Relaxed structures: ZrTi3O8

In ZrTi3O8, every Ti atom was replaced by V, Sn or W. Each began in the structure of ZrTi3O8, and the atoms and the lattice relaxed within its symmetry.

ZrSn3O8 (P-4m2), relaxed in PBE (VASP):
{"group": "P-4m2", "cell": {"a": 4.025, "c": 10.643}, "sites": [["O", "2e", 0, 0, 0.2036], ["O", "2f", 0.5, 0.5, 0.3013], ["O", "2g", 0, 0.5, 0.0543], ["O", "2g", 0, 0.5, 0.4525], ["Sn", "1c", 0.5, 0.5, 0.5], ["Sn", "2g", 0, 0.5, 0.2543], ["Zr", "1a", 0, 0, 0]]}

ZrSn3O8 (P-4m2), held on the lattice of ZrTi3O8, relaxed in PBE (VASP):
{"group": "P-4m2", "cell": {"a": 3.861, "c": 9.993}, "sites": [["O", "2e", 0, 0, 0.212], ["O", "2f", 0.5, 0.5, 0.2945], ["O", "2g", 0, 0.5, 0.0502], ["O", "2g", 0, 0.5, 0.4607], ["Sn", "1c", 0.5, 0.5, 0.5], ["Sn", "2g", 0, 0.5, 0.2555], ["Zr", "1a", 0, 0, 0]]}
